Sc3VC2P2 (P-3m1)

Sc3VC2P2 was modelled from Ti3VC2P2 (P3m1) by rearranging the Ti and V atoms into a pattern of space group P-3m1, then replacing Ti by Sc.

The geometry is from r2SCAN (our DFT code, 500 eV cutoff) under symmetry constraints. Values from the hybrid HSE06 (our DFT code), PBEsol (our DFT code) and the machine-learned potential PET-MAD-S 1.6 follow a separate relaxation.

Computing times, on virtual CPUs of a shared AMD EPYC server
Method | k-points | One run
r2SCAN (our DFT code) | 11×11×2 | 1.8 min on 1 CPU
r2SCAN (VASP) | 11×11×2 | not given
PBEsol (our DFT code) | 11×11×2 | 44 s on 1 CPU
r2SCAN+SOC (our DFT code) | 11×11×2 | 2 min on 2 CPUs
HSE06 (our DFT code) | 10×10×2 | 75 s on 8 CPUs
HSEsol (our DFT code) | 10×10×2 | 66 s on 8 CPUs
PET-MAD-S 1.6 | n/a | under 1 s on 1 CPU
PBEsol+DMFT (w2dynamics) | 12×12×2 | not given
One run is the wall time to compute the 16-atom cell from scratch, at fixed geometry with those k-points, plus any analysis of its bands, orbitals and charges, which differs between methods. DMFT's k-points and times are for primitive cells, which can have fewer atoms, and one run covers its bands and all the iterations of its loop.

The formation energy's elemental references include diamond-cubic C and orthorhombic P. HSE06 tends to make a metal's bands too wide and its moments too large, so a GGA is often nearer to measurement. The density of states is a broadened average over interpolated bands, and can be 20% or more from the value at the Fermi level itself.

Trigonal, P-3m1 (No. 164), with a = 3.298 Å, c = 24.261 Å
C 2c (0, 0, 0.2366), 1a (0, 0, 0), 1b (0, 0, 1/2)
P 2d (2/3, 1/3, 0.1316), 2d (1/3, 2/3, 0.3684)
Sc 2d (2/3, 1/3, 0.4483), 2d (1/3, 2/3, 0.0514), 2d (2/3, 1/3, 0.2908)
V 2d (1/3, 2/3, 0.1941)

Property | r2SCAN | HSE06 | PBEsol | PET-MAD-S 1.6
Formation energy (eV/atom) | −0.935 | −0.893 | −0.840 | −0.924
Volume per atom (Å³) | 14.29 | 14.09 | 13.85 | 14.25
Bulk modulus (GPa) | n/a | n/a | n/a | 140
Density of states within 0.4 eV of E_F (states/eV per atom) | 0.39 | 0.31 | 0.42 | n/a
Highest phonon at Γ (cm⁻¹) | n/a | n/a | 577 | 584

It has no band gap in r2SCAN, and the states at the Fermi level are mainly V d and Sc d. It has none in HSE06 or HSEsol either. Dynamical mean-field theory (PBEsol+DMFT in w2dynamics; U = 4.9 eV and J = 0.64 eV on V d; a static U of 2 eV on P p) describes the paramagnet at 600 K. Such results depend on U and J, and some true Mott insulators stay metals. The paramagnet is a Fermi liquid. It has a mass enhancement of 1.1 and no large unscreened d moment.

At 0 K, PBEsol finds no imaginary vibration at the zone centre.